Relaxed structures from a DFT study of interstitial Co in AlP (F-43m)

They can include metastable forms and reference structures, such as a clean host or a free molecule. Learned potentials proposed many of the starting structures, and made any amorphous part.

A periodic cell (Al27CoP27, charge +3, net moment 4 μB), relaxed in r2SCAN with forces of up to 0.12 eV/Å left:
55
Lattice="-8.2175 0 8.2175 0 8.2175 8.2175 -8.2175 8.2175 0" pbc="T T T"
Al -0.076 0.065 0.065
Al -2.707 2.723 0.057
Al -5.492 5.503 0.139
Al -2.7 0.064 2.69
Al -0.064 2.714 2.695
Al -5.48 2.755 2.766
Al -8.209 5.484 2.778
Al -2.767 5.481 2.767
Al -5.492 8.213 2.774
P -4.124 4.118 4.125
P -6.855 6.854 4.13
P -9.597 9.595 4.144
Al -5.492 0.115 5.487
Al -8.214 2.756 5.503
Al -2.767 2.758 5.483
Al -10.848 5.506 5.488
Al -5.49 5.484 5.49
Al -0.132 5.508 5.49
Al -8.212 8.215 5.489
Al -2.768 8.212 5.498
Al -5.494 10.863 5.492
P -6.857 4.122 6.858
P -9.585 6.879 6.88
P -4.129 6.853 6.857
P -12.322 9.599 6.879
P -6.873 9.59 6.874
P -9.604 12.315 6.875
Al -5.502 2.758 8.214
Al -8.216 5.484 8.215
Al -2.77 5.493 8.212
Al -10.955 8.235 8.243
Al -5.486 8.217 8.215
Al -8.23 10.957 8.242
P -9.6 4.148 9.599
P -12.317 6.88 9.616
P -6.882 6.88 9.584
P -15.054 9.59 9.602
P -9.603 9.607 9.602
P -4.139 9.598 9.593
P -12.327 12.314 9.594
P -6.87 12.317 9.614
P -9.597 15.032 9.604
Al -5.492 5.509 10.85
Al -8.242 8.239 10.956
Al -10.963 10.959 10.973
P -9.614 6.879 12.315
P -12.326 9.59 12.332
P -6.877 9.603 12.321
P -9.588 12.315 12.334
P -15.06 12.342 12.36
P -12.337 15.041 12.352
Co -13.716 13.7 13.711
P -9.607 9.597 15.057
P -12.354 12.352 15.065
P -15.064 15.041 15.082

A periodic cell (Al27CoP27, charge +1, net moment 2 μB), relaxed in r2SCAN:
55
Lattice="-8.2175 0 8.2175 0 8.2175 8.2175 -8.2175 8.2175 0" pbc="T T T"
Al -8.217 8.215 0.004
Al -5.477 2.74 2.746
Al -2.74 5.472 2.745
Al -5.489 8.214 2.731
Al -8.213 10.942 2.734
P -4.108 4.109 4.111
P -6.847 6.842 4.11
P -9.59 9.589 4.114
Al -2.74 2.74 5.479
Al -10.889 5.542 5.549
Al -5.476 5.47 5.477
Al -8.215 8.214 5.459
Al -2.728 8.214 5.492
Al -5.537 10.887 5.543
Al -8.209 13.7 5.492
P -6.847 4.108 6.848
P -4.109 6.841 6.848
P -12.324 9.588 6.846
P -9.587 12.325 6.848
P -9.555 6.879 6.883
P -6.873 9.559 6.877
Al -8.219 5.451 8.22
Al -10.979 8.214 8.222
Al -5.454 8.215 8.217
Al -13.704 10.942 8.222
Al -2.73 10.941 8.218
Al -8.217 10.972 8.22
Al -10.945 13.7 8.224
Al -5.489 13.701 8.215
P -9.589 4.107 9.593
P -12.326 6.842 9.592
P -6.882 6.881 9.553
P -15.068 9.584 9.586
P -9.562 9.559 9.563
P -4.111 9.589 9.594
P -12.327 12.327 9.619
P -6.847 12.325 9.591
P -9.584 15.069 9.585
Al -5.546 5.544 10.889
Al -10.897 10.889 10.898
Al -8.224 13.701 10.948
Al -8.22 8.214 10.98
Al -10.947 16.428 10.95
P -9.587 6.843 12.331
P -12.326 9.613 12.328
P -6.847 9.587 12.327
P -15.032 12.326 12.328
P -9.62 12.327 12.328
Co -12.332 12.352 12.327
P -12.326 15.036 12.328
Al -8.221 10.943 13.707
Al -13.705 16.427 13.707
P -12.326 12.327 15.038
P -9.583 9.583 15.071
P -15.069 15.071 15.072

A periodic cell (Al27CoP27, charge -1), relaxed in r2SCAN:
55
Lattice="-8.2175 0 8.2175 0 8.2175 8.2175 -8.2175 8.2175 0" pbc="T T T"
P -4.081 4.082 4.086
P -6.825 6.829 4.087
P -9.566 9.552 4.081
Al -5.453 5.453 5.457
Al -8.193 8.198 5.467
Al -10.922 10.926 5.46
P -6.825 4.085 6.828
P -9.571 6.823 6.823
P -4.082 6.829 6.826
P -12.301 9.56 6.824
P -6.816 9.584 6.817
P -9.55 12.308 6.823
Al -8.197 5.458 8.202
Al -10.933 8.19 8.197
Al -5.462 8.198 8.194
Al -13.669 10.925 8.2
Al -8.191 10.931 8.195
Al -10.933 13.66 8.196
P -9.562 4.072 9.562
P -12.304 6.82 9.561
P -6.816 6.823 9.573
P -15.042 9.551 9.561
P -9.56 9.561 9.568
P -4.081 9.556 9.565
P -12.305 12.303 9.574
P -6.823 12.306 9.559
P -9.561 15.03 9.563
Al -10.923 5.454 10.932
Al -13.661 8.196 10.937
Al -8.19 8.187 10.939
Al -16.404 10.922 10.937
Al -10.935 10.929 10.938
Al -5.455 10.926 10.93
Al -8.195 13.661 10.939
Al -10.938 16.388 10.936
Al -13.668 13.664 10.966
P -9.552 6.82 12.312
P -12.312 9.582 12.313
P -6.819 9.559 12.308
P -15.069 12.308 12.272
P -9.576 12.307 12.311
P -12.303 15.063 12.3
Co -13.67 13.578 13.649
Al -10.932 8.198 13.662
Al -8.197 10.927 13.671
Al -13.675 10.99 13.672
Al -16.37 13.663 13.676
Al -10.968 13.671 13.674
Al -13.667 16.388 13.674
P -9.56 9.555 15.043
P -15.037 15.062 15.045
P -12.287 12.316 15.067
Al -10.939 10.929 16.401
Al -13.676 13.667 16.386
Al -16.404 16.389 16.404

A periodic cell (Al27CoP27, net moment 1 μB), relaxed in r2SCAN:
55
Lattice="-8.2175 0 8.2175 0 8.2175 8.2175 -8.2175 8.2175 0" pbc="T T T"
P -4.082 4.085 4.088
P -6.822 6.823 4.088
P -9.557 9.562 4.093
Al -5.453 5.451 5.457
Al -8.196 8.18 5.462
Al -10.924 10.937 5.458
P -6.822 4.083 6.826
P -9.576 6.814 6.828
P -4.084 6.823 6.826
P -12.295 9.569 6.827
P -6.827 9.555 6.829
P -9.556 12.31 6.828
Al -8.193 5.449 8.195
Al -13.665 5.471 8.213
Al -10.928 8.196 8.197
Al -5.462 8.178 8.197
Al -13.669 10.932 8.199
Al -8.19 10.933 8.194
Al -10.932 13.67 8.197
P -9.561 4.08 9.56
P -12.285 6.829 9.569
P -6.827 6.813 9.578
P -15.035 9.558 9.564
P -9.559 9.571 9.564
P -4.098 9.566 9.557
P -12.302 12.307 9.571
P -6.825 12.309 9.563
P -9.56 15.042 9.564
Al -10.926 5.445 10.934
Al -13.669 8.184 10.932
Al -8.193 8.195 10.933
Al -2.703 8.217 10.915
Al -16.412 10.919 10.926
Al -10.931 10.934 10.934
Al -5.456 10.937 10.934
Al -8.193 13.67 10.938
Al -13.667 13.667 10.95
P -9.56 6.827 12.294
P -12.286 9.548 12.29
P -6.824 9.566 12.302
P -15.06 12.278 12.317
P -9.57 12.308 12.308
P -12.294 15.074 12.289
Al -10.927 8.183 13.673
Al -13.661 10.884 13.656
Al -8.195 10.933 13.673
Co -13.664 13.591 13.652
Al -16.416 13.682 13.668
Al -10.951 13.676 13.665
Al -13.669 16.422 13.678
P -9.563 9.561 15.038
P -15.043 15.052 15.05
P -12.328 12.287 15.056
Al -10.93 10.921 16.413
Al -16.413 16.417 16.415

A periodic cell (Al27CoP27, charge +2, net moment 3 μB), relaxed in r2SCAN:
55
Lattice="-8.2175 0 8.2175 0 8.2175 8.2175 -8.2175 8.2175 0" pbc="T T T"
Al -0.064 0.065 0.046
Al -2.729 2.723 0.063
Al -5.495 5.501 0.121
Al -2.704 0.061 2.71
Al -0.04 2.723 2.698
Al -5.481 2.748 2.772
Al -8.211 5.488 2.764
Al -2.759 5.482 2.771
Al -5.491 8.215 2.768
P -4.122 4.12 4.128
P -6.855 6.856 4.128
P -9.587 9.607 4.134
Al -5.485 0.104 5.488
Al -8.224 2.756 5.5
Al -2.758 2.754 5.485
Al -10.876 5.492 5.493
Al -5.49 5.483 5.493
Al -0.102 5.486 5.495
Al -8.214 8.222 5.486
Al -2.765 8.213 5.498
Al -5.498 10.874 5.485
P -6.863 4.124 6.858
P -9.59 6.879 6.871
P -4.125 6.851 6.861
P -12.322 9.601 6.876
P -6.869 9.591 6.877
P -9.61 12.321 6.878
Al -5.502 2.751 8.213
Al -8.226 5.486 8.215
Al -2.767 5.484 8.223
Al -10.957 8.234 8.245
Al -5.489 8.21 8.22
Al -8.23 10.961 8.24
P -9.602 4.144 9.6
P -12.316 6.874 9.619
P -6.88 6.867 9.587
P -15.057 9.587 9.597
P -9.598 9.607 9.604
P -4.143 9.59 9.601
P -12.337 12.312 9.586
P -6.861 12.314 9.617
P -9.597 15.052 9.599
Al -5.485 5.492 10.87
Al -8.239 8.23 10.958
Al -10.965 10.963 10.965
P -9.605 6.872 12.33
P -12.324 9.592 12.33
P -6.879 9.6 12.328
P -15.072 12.336 12.347
P -9.588 12.326 12.327
P -12.344 15.055 12.326
Co -13.713 13.729 13.708
P -9.62 9.609 15.062
P -12.349 12.348 15.07
P -15.067 15.056 15.092

A periodic cell (Al27CoP27, charge +1, net moment 2 μB), relaxed in r2SCAN:
55
Lattice="-8.2175 0 8.2175 0 8.2175 8.2175 -8.2175 8.2175 0" pbc="T T T"
Al -0.065 0.069 0.023
Al -2.751 2.763 0.013
Al -5.534 5.518 0.062
Al -2.74 0.073 2.695
Al -5.507 2.758 2.748
Al -0.061 2.756 2.702
Al -2.776 5.5 2.749
Al -5.517 8.229 2.742
P -4.14 4.129 4.109
P -6.88 6.864 4.104
P -9.61 9.619 4.112
Al -5.5 0.049 5.478
Al -8.238 2.762 5.478
Al -2.775 2.758 5.476
Al -10.925 5.518 5.454
Al -5.509 5.496 5.475
Al -0.083 5.506 5.502
Al -8.241 8.231 5.467
Al -2.775 8.228 5.482
Al -5.516 10.9 5.467
P -6.874 4.132 6.844
P -4.142 6.865 6.845
P -9.61 6.881 6.85
P -12.35 9.606 6.855
P -6.888 9.598 6.853
P -9.625 12.331 6.859
Al -5.509 2.761 8.21
Al -8.235 5.503 8.205
Al -2.77 5.5 8.211
Al -10.982 8.237 8.221
Al -5.505 8.23 8.208
Al -8.25 10.966 8.223
P -9.621 4.159 9.577
P -12.35 6.878 9.594
P -6.879 6.877 9.584
P -15.088 9.619 9.591
P -9.621 9.607 9.59
P -4.151 9.625 9.569
P -12.347 12.34 9.576
P -6.885 12.334 9.595
P -9.617 15.086 9.583
Al -5.487 5.509 10.904
Al -8.249 8.239 10.954
Al -10.987 10.973 10.953
Al -8.246 13.715 10.955
P -9.616 6.875 12.324
P -12.348 9.594 12.314
P -6.88 9.602 12.325
P -15.094 12.341 12.327
P -9.61 12.337 12.317
P -12.319 15.105 12.298
Co -13.735 13.736 13.656
P -12.384 12.367 15.047
P -9.629 9.623 15.05
P -15.117 15.103 15.09

A periodic cell (Al27CoP27, net moment 1 μB), relaxed in r2SCAN with forces of up to 0.11 eV/Å left:
55
Lattice="-8.2175 0 8.2175 0 8.2175 8.2175 -8.2175 8.2175 0" pbc="T T T"
Al -2.72 2.724 0.026
Al -0.047 2.728 2.702
Al -5.503 8.202 2.742
Al -2.796 5.493 2.768
P -4.139 4.092 4.117
P -6.873 6.832 4.105
P -9.6 9.575 4.091
Al -2.748 2.719 5.467
Al -5.508 5.464 5.484
Al -8.237 8.206 5.472
Al -2.774 8.193 5.475
Al -5.495 10.943 5.474
Al -8.225 13.666 5.467
P -9.606 6.837 6.839
P -12.332 9.569 6.832
P -6.864 9.573 6.843
P -9.6 12.308 6.839
P -6.872 4.082 6.854
P -4.13 6.826 6.852
Al -8.237 5.479 8.219
Al -10.974 8.2 8.214
Al -5.493 8.204 8.217
Al -13.673 10.946 8.209
Al -8.233 10.938 8.214
Al -10.967 13.671 8.212
Al -5.489 13.665 8.202
Al -8.25 16.376 8.219
Co -8.387 2.586 8.308
P -15.057 9.571 9.537
P -9.622 4.172 9.608
P -12.361 6.84 9.577
P -6.86 6.838 9.588
P -9.601 9.567 9.583
P -4.113 9.573 9.579
P -12.333 12.317 9.593
P -6.858 12.308 9.58
P -9.609 15.038 9.59
Al -5.488 10.935 10.947
Al -5.494 5.459 10.954
Al -8.234 8.198 10.959
Al -2.753 8.199 10.95
Al -10.968 10.932 10.954
Al -8.231 13.671 10.95
P -9.604 6.834 12.336
P -12.348 9.574 12.323
P -6.85 9.566 12.315
P -15.087 12.295 12.3
P -9.607 12.317 12.318
P -12.341 15.049 12.322
Al -8.231 10.941 13.662
Al -10.973 13.676 13.693
Al -13.709 16.411 13.692
P -9.573 9.553 15.017
P -12.32 12.293 15.067
P -15.076 15.038 15.055

A periodic cell (Al64CoP64, charge +1, net moment 2 μB), relaxed in r2SCAN:
129
Lattice="-10.9567 0 10.9567 0 10.9567 10.9567 -10.9567 10.9567 0" pbc="T T T"
Al -0.006 0.005 0.007
Al -2.732 2.73 0.007
Al -2.732 0.005 2.733
Al -5.472 2.74 2.742
Al -0.006 2.73 2.733
Al -8.215 5.48 2.742
Al -2.741 5.471 2.742
Al -10.955 8.22 2.741
Al -5.48 8.214 2.741
Al -8.222 10.953 2.742
P -4.113 4.112 4.114
P -6.848 6.848 4.109
P -9.584 9.582 4.113
P -12.326 12.326 4.111
Al -8.216 2.74 5.48
Al -2.741 2.739 5.474
Al -10.956 5.48 5.482
Al -5.481 5.48 5.482
Al -8.214 8.213 5.482
Al -2.74 8.214 5.48
Al -10.955 10.952 5.473
Al -5.481 10.955 5.481
P -6.848 4.108 6.848
P -9.588 6.848 6.849
P -4.107 6.848 6.848
P -12.33 9.581 6.845
P -6.848 9.587 6.848
P -15.07 12.323 6.846
P -9.582 12.328 6.845
P -12.323 15.07 6.846
Al -10.954 2.739 8.223
Al -5.48 2.74 8.216
Al -8.215 5.48 8.215
Al -2.74 5.48 8.216
Al -10.956 8.214 8.216
Al -5.481 8.213 8.215
Al -13.679 10.971 8.206
Al -8.215 10.954 8.215
Al -2.741 10.953 8.223
Al -10.97 13.679 8.205
Al -16.361 8.29 8.293
Al -8.287 16.363 8.289
P -9.584 4.112 9.584
P -12.33 6.844 9.583
P -6.848 6.848 9.588
P -15.023 9.627 9.629
P -9.583 9.583 9.583
P -4.112 9.582 9.584
P -17.806 12.323 9.582
P -12.326 12.328 9.592
P -6.844 12.328 9.582
P -9.624 15.026 9.625
P -15.069 15.07 9.584
P -12.322 17.807 9.581
Al -10.95 10.951 10.95
Al -8.222 2.739 10.954
Al -10.955 5.47 10.955
Al -5.481 5.48 10.956
Al -13.679 8.204 10.974
Al -8.216 8.214 10.956
Al -2.74 8.22 10.955
Al -16.447 10.971 10.973
Al -5.472 10.952 10.955
Al -13.701 13.702 10.952
Al -8.204 13.679 10.971
Al -10.97 16.447 10.971
P -12.326 4.109 12.327
P -15.07 6.845 12.324
P -9.583 6.845 12.329
P -17.807 9.581 12.324
P -12.327 9.595 12.326
P -6.845 9.581 12.329
P -20.541 12.326 12.326
P -15.061 12.327 12.326
P -9.593 12.328 12.326
P -4.111 12.325 12.327
P -17.807 15.07 12.329
P -12.326 15.063 12.326
P -6.845 15.07 12.324
P -15.071 17.807 12.33
P -9.581 17.807 12.323
P -12.326 20.541 12.326
Al -10.974 8.204 13.679
Al -13.703 10.951 13.703
Al -8.205 10.972 13.678
Al -16.448 13.679 13.682
Al -10.952 13.702 13.701
Al -19.182 16.427 13.705
Al -13.682 16.446 13.682
Al -16.428 19.18 13.706
P -9.629 9.628 15.022
P -15.028 15.026 15.028
P -12.323 6.845 15.07
P -15.07 9.583 15.07
P -17.808 12.329 15.071
P -12.326 12.327 15.061
P -6.846 12.323 15.07
P -20.549 15.06 15.06
P -9.584 15.07 15.07
P -17.807 17.806 15.105
P -12.33 17.808 15.071
P -15.061 20.549 15.06
Al -8.293 8.292 16.36
Al -10.973 10.971 16.447
Al -19.182 13.704 16.428
Al -13.681 13.679 16.448
Al -21.904 16.426 16.428
Al -16.366 16.363 16.366
Al -13.707 19.181 16.428
Al -16.428 21.903 16.428
P -12.323 9.581 17.807
P -15.071 12.329 17.809
P -9.582 12.323 17.806
P -17.805 15.103 17.805
P -12.33 15.07 17.808
P -20.504 17.805 17.803
Co -17.809 17.823 17.804
P -15.106 17.806 17.806
P -17.805 20.504 17.805
Al -16.428 13.704 19.183
Al -13.706 16.426 19.182
Al -21.902 19.181 19.181
Al -19.181 21.903 19.181
P -12.326 12.325 20.542
P -17.804 17.805 20.505
P -20.548 20.55 20.549
P -15.06 15.06 20.55
Al -16.427 16.426 21.905
Al -19.181 19.181 21.904

A periodic cell (Al64CoP64, charge -1), relaxed in r2SCAN:
129
Lattice="-10.9567 0 10.9567 0 10.9567 10.9567 -10.9567 10.9567 0" pbc="T T T"
Al -2.74 0.002 2.739
Al -5.484 2.742 2.74
P -4.109 4.113 4.107
P -6.85 6.853 4.107
P -9.589 9.592 4.107
P -12.326 12.33 4.109
Al -2.741 2.741 5.481
Al -5.477 5.483 5.479
Al -8.219 8.222 5.477
Al -10.957 10.961 5.481
P -6.848 4.112 6.848
P -9.588 6.852 6.849
P -12.331 9.591 6.848
P -6.849 9.592 6.85
P -15.069 12.326 6.845
P -9.588 12.336 6.849
P -12.328 15.067 6.848
P -4.105 6.853 6.85
Al -8.218 5.48 8.219
Al -10.961 8.221 8.218
Al -5.475 8.222 8.219
Al -13.707 10.956 8.222
Al -8.219 10.966 8.219
Al -16.437 13.69 8.22
Al -10.952 13.71 8.225
Al -13.685 16.442 8.223
P -9.588 4.111 9.588
P -12.331 6.852 9.587
P -6.847 6.853 9.588
P -15.08 9.587 9.581
P -9.588 9.592 9.587
P -4.105 9.592 9.589
P -17.806 12.324 9.586
P -12.328 12.33 9.587
P -6.849 12.337 9.587
P -15.065 15.069 9.586
P -9.581 15.087 9.58
P -12.314 17.814 9.585
Al -13.696 2.742 10.953
Al -10.958 5.482 10.958
Al -13.707 8.226 10.952
Al -8.218 8.222 10.961
Al -16.441 10.953 10.953
Al -10.96 10.961 10.96
Al -5.481 10.961 10.955
Al -19.172 13.69 10.955
Al -13.695 13.699 10.96
Al -8.226 13.71 10.951
Al -16.434 16.435 10.959
Al -10.951 16.443 10.951
Al -13.687 19.172 10.954
P -12.33 4.113 12.327
P -15.069 6.851 12.324
P -9.587 6.852 12.329
P -17.811 9.588 12.316
P -12.328 9.59 12.328
P -6.847 9.592 12.33
P -20.548 12.326 12.324
P -15.068 12.328 12.324
P -9.587 12.33 12.327
P -4.111 12.332 12.325
P -17.806 15.069 12.328
P -12.324 15.073 12.325
P -6.85 15.069 12.326
P -15.067 17.81 12.326
P -9.586 17.814 12.316
P -12.327 20.549 12.326
Al -10.955 2.741 13.694
Al -13.697 5.488 13.696
Al -16.44 8.225 13.687
Al -10.951 8.226 13.707
Al -19.171 10.956 13.688
Al -13.695 10.963 13.698
Al -8.223 10.955 13.706
Al -16.433 13.698 13.697
Al -10.959 13.7 13.697
Al -19.17 16.443 13.706
Al -13.696 16.438 13.697
Al -8.223 16.443 13.687
Al -16.44 19.172 13.706
Al -10.954 19.173 13.688
P -12.325 6.85 15.067
P -15.064 9.59 15.065
P -9.58 9.587 15.08
P -17.807 12.33 15.066
P -12.323 12.329 15.07
P -6.846 12.326 15.069
P -20.544 15.067 15.065
P -15.068 15.071 15.068
P -9.586 15.069 15.066
P -17.808 17.813 15.079
P -12.326 17.811 15.067
P -15.067 20.548 15.066
Al -13.684 8.225 16.442
Al -16.433 10.961 16.434
Al -10.951 10.953 16.442
Al -19.168 13.71 16.442
Al -13.697 13.699 16.435
Al -8.22 13.691 16.439
Al -21.906 16.44 16.442
Al -16.441 16.442 16.441
Al -10.959 16.436 16.435
Al -13.707 19.172 16.44
Al -16.447 21.9 16.445
Al -19.174 19.17 16.477
P -12.313 9.586 17.813
P -15.066 12.33 17.806
P -9.585 12.323 17.808
P -17.813 15.087 17.811
P -12.327 15.069 17.808
P -20.569 17.802 17.779
P -15.08 17.814 17.808
P -17.806 20.565 17.803
Al -13.687 10.955 19.17
Al -16.442 13.711 19.166
Al -10.954 13.69 19.173
Al -13.707 16.443 19.17
Al -19.176 16.491 19.172
Co -19.171 19.079 19.154
Al -21.871 19.169 19.174
Al -16.477 19.173 19.173
Al -19.173 21.891 19.175
P -12.324 12.325 20.547
P -15.068 15.069 20.543
P -20.543 20.561 20.545
P -17.789 17.808 20.565
Al -16.446 16.443 21.903
Al -19.175 19.173 21.878
Al -21.903 21.9 21.902

A periodic cell (Al64CoP64, net moment 1 μB), relaxed in r2SCAN:
129
Lattice="-10.9567 0 10.9567 0 10.9567 10.9567 -10.9567 10.9567 0" pbc="T T T"
Al -2.737 0 2.737
Al -2.742 5.47 2.736
Al -8.22 10.956 2.742
Al -10.955 13.692 2.738
P -4.111 4.104 4.109
P -6.847 6.849 4.107
P -9.59 9.585 4.109
P -12.326 12.327 4.109
Al -5.465 0.023 5.459
Al -8.222 2.74 5.483
Al -5.478 5.477 5.478
Al -0.004 5.467 5.466
Al -13.704 8.215 5.487
Al -8.218 8.216 5.477
Al -2.735 8.215 5.479
Al -10.957 10.955 5.48
Al -5.476 10.953 5.477
Al -13.692 13.697 5.481
Al -8.217 13.688 5.475
P -6.847 4.11 6.848
P -9.588 6.848 6.847
P -4.107 6.847 6.847
P -12.326 9.586 6.847
P -6.847 9.586 6.848
P -9.588 12.326 6.849
P -15.066 12.33 6.852
P -12.321 15.069 6.853
Al -8.217 0.002 8.217
Al -10.959 2.742 8.216
Al -5.482 2.739 8.223
Al -13.7 5.482 8.216
Al -8.218 5.478 8.218
Al -10.958 8.215 8.219
Al -5.477 8.216 8.218
Al -13.702 10.946 8.218
Al -8.219 10.953 8.218
Al -2.74 10.954 8.22
Al -10.96 13.688 8.223
Al -5.477 13.688 8.216
Al -13.69 16.441 8.222
Al -8.207 16.387 8.203
P -9.587 4.109 9.587
P -12.328 6.847 9.589
P -6.847 6.848 9.588
P -15.079 9.579 9.584
P -9.589 9.586 9.588
P -4.109 9.585 9.591
P -17.806 12.322 9.591
P -12.334 12.318 9.588
P -6.85 12.326 9.587
P -15.064 15.069 9.586
P -9.592 15.058 9.59
P -12.317 17.812 9.587
Al -10.959 0.009 10.956
Al -8.215 2.742 10.958
Al -10.958 5.475 10.958
Al -19.165 8.231 10.977
Al -13.701 8.215 10.955
Al -8.219 8.214 10.958
Al -16.432 10.956 10.957
Al -10.961 10.952 10.959
Al -5.48 10.956 10.957
Al -13.694 13.698 10.958
Al -8.225 13.688 10.958
Al -2.741 13.695 10.956
Al -16.433 16.436 10.96
Al -10.953 16.437 10.953
Al -5.473 16.425 10.958
Al -13.693 19.17 10.957
P -12.327 4.104 12.327
P -15.068 6.846 12.326
P -9.59 6.847 12.327
P -17.799 9.6 12.33
P -12.33 9.583 12.328
P -6.848 9.585 12.326
P -20.54 12.326 12.323
P -15.063 12.327 12.325
P -9.59 12.318 12.333
P -4.11 12.327 12.327
P -17.803 15.069 12.331
P -12.322 15.07 12.323
P -6.858 15.07 12.32
P -15.068 17.81 12.332
P -9.591 17.811 12.323
P -12.321 20.545 12.321
Al -8.217 5.481 13.699
Al -16.436 8.218 13.693
Al -10.957 8.214 13.699
Al -5.488 8.213 13.703
Al -8.219 10.945 13.701
Al -13.696 10.956 13.697
Al -16.431 13.695 13.696
Al -10.958 13.696 13.695
Al -5.483 13.7 13.689
Al -13.693 16.435 13.693
Al -8.223 16.441 13.693
Al -10.96 19.171 13.696
P -12.33 6.842 15.062
P -15.064 9.583 15.065
P -9.586 9.578 15.076
P -17.802 12.324 15.063
P -12.323 12.325 15.065
P -6.855 12.333 15.061
P -20.539 15.061 15.062
P -15.063 15.069 15.064
P -9.588 15.068 15.065
P -17.813 17.807 15.082
P -12.334 17.809 15.069
P -15.067 20.542 15.065
Al -10.955 10.954 16.434
Al -13.696 13.694 16.432
Al -16.434 16.434 16.433
Al -10.96 16.436 16.434
Al -19.171 19.175 16.459
P -12.33 9.597 17.799
P -15.063 12.323 17.804
P -9.591 12.324 17.807
P -17.793 15.053 17.791
P -12.332 15.069 17.803
P -20.565 17.776 17.821
P -15.082 17.806 17.81
P -17.79 20.576 17.789
Al -10.968 8.232 19.162
Co -19.164 19.091 19.155
Al -16.458 19.177 19.168
P -12.327 12.329 20.541
P -15.066 15.063 20.537
P -17.828 17.782 20.563
P -20.548 20.546 20.552

A periodic cell (Al64CoP64, charge +2, net moment 3 μB), relaxed in r2SCAN:
129
Lattice="-10.9567 0 10.9567 0 10.9567 10.9567 -10.9567 10.9567 0" pbc="T T T"
Al -0.044 0.045 0.046
Al -2.741 2.735 0.009
Al -5.439 5.433 0.043
Al -8.208 8.216 0.103
Al -5.471 2.734 2.739
Al -0.007 2.738 2.74
Al -2.742 5.469 2.738
Al -13.692 10.96 2.742
Al -8.213 5.474 2.759
Al -10.954 8.219 2.761
Al -5.475 8.211 2.76
Al -8.217 10.958 2.761
P -4.109 4.105 4.109
P -6.847 6.845 4.117
P -9.583 9.587 4.117
P -12.324 12.324 4.111
Al -5.432 0.043 5.434
Al -0.044 5.439 5.433
Al -2.737 2.737 5.472
Al -8.213 2.755 5.477
Al -10.954 5.479 5.482
Al -5.477 5.475 5.481
Al -13.675 8.22 5.479
Al -8.215 8.214 5.488
Al -2.758 8.211 5.476
Al -10.953 10.954 5.482
Al -5.48 10.953 5.482
Al -8.22 13.68 5.478
P -6.847 4.111 6.849
P -9.586 6.845 6.85
P -4.113 6.846 6.85
P -6.846 9.587 6.849
P -9.585 12.322 6.849
P -12.319 9.586 6.851
P -15.064 12.324 6.859
P -12.325 15.065 6.856
Al -8.217 0.107 8.216
Al -10.96 2.756 8.221
Al -5.474 2.756 8.216
Al -13.68 5.474 8.221
Al -8.216 5.481 8.219
Al -2.754 5.473 8.214
Al -16.333 8.212 8.229
Al -10.949 8.214 8.219
Al -5.485 8.214 8.219
Al -0.099 8.214 8.216
Al -8.217 10.947 8.218
Al -13.674 10.958 8.217
Al -2.757 10.956 8.222
Al -10.956 13.679 8.215
Al -5.475 13.675 8.223
Al -8.22 16.34 8.214
P -9.588 4.111 9.587
P -12.324 6.846 9.587
P -6.847 6.844 9.588
P -15.046 9.601 9.601
P -9.587 9.586 9.588
P -4.113 9.584 9.587
P -17.792 12.342 9.6
P -12.324 12.329 9.592
P -6.848 12.319 9.587
P -9.593 15.048 9.599
P -15.063 15.065 9.592
P -12.34 17.791 9.599
Al -8.218 8.214 10.95
Al -8.22 2.756 10.96
Al -10.958 5.476 10.955
Al -5.479 5.479 10.956
Al -13.679 8.212 10.96
Al -2.755 8.217 10.958
Al -16.428 10.961 10.963
Al -10.954 10.952 10.955
Al -5.479 10.951 10.955
Al -13.693 13.696 10.96
Al -8.213 13.675 10.96
Al -10.955 16.429 10.96
P -12.328 4.106 12.326
P -9.588 6.846 12.32
P -15.068 6.856 12.326
P -17.789 9.601 12.347
P -12.33 9.591 12.328
P -6.848 9.584 12.321
P -20.532 12.325 12.328
P -15.067 12.328 12.325
P -9.591 12.326 12.328
P -4.108 12.319 12.328
P -17.801 15.064 12.328
P -12.321 15.068 12.324
P -6.857 15.062 12.329
P -15.062 17.799 12.329
P -9.595 17.794 12.344
P -12.324 20.529 12.327
Al -8.222 5.475 13.678
Al -10.961 8.212 13.675
Al -5.477 8.216 13.678
Al -13.697 10.96 13.696
Al -8.215 10.954 13.677
Al -16.431 13.697 13.698
Al -10.959 13.694 13.697
Al -13.694 16.428 13.697
P -9.603 9.598 15.047
P -12.33 6.856 15.062
P -15.064 9.591 15.064
P -17.799 12.33 15.067
P -12.325 12.325 15.068
P -6.859 12.323 15.066
P -20.536 15.066 15.065
P -15.067 15.068 15.071
P -9.59 15.063 15.066
P -17.795 17.792 15.05
P -12.326 17.8 15.065
P -15.065 20.529 15.066
Al -8.222 8.216 16.334
Al -10.963 10.958 16.43
Al -13.696 13.694 16.434
Al -16.432 16.43 16.435
P -12.344 9.596 17.792
P -15.064 12.326 17.802
P -9.602 12.343 17.791
P -17.792 15.047 17.797
P -12.328 15.065 17.801
P -20.532 17.805 17.815
P -15.049 17.795 17.795
P -17.816 20.53 17.814
Co -19.18 19.197 19.172
P -12.327 12.325 20.535
P -15.066 15.064 20.536
P -17.812 17.817 20.535
P -20.534 20.53 20.536
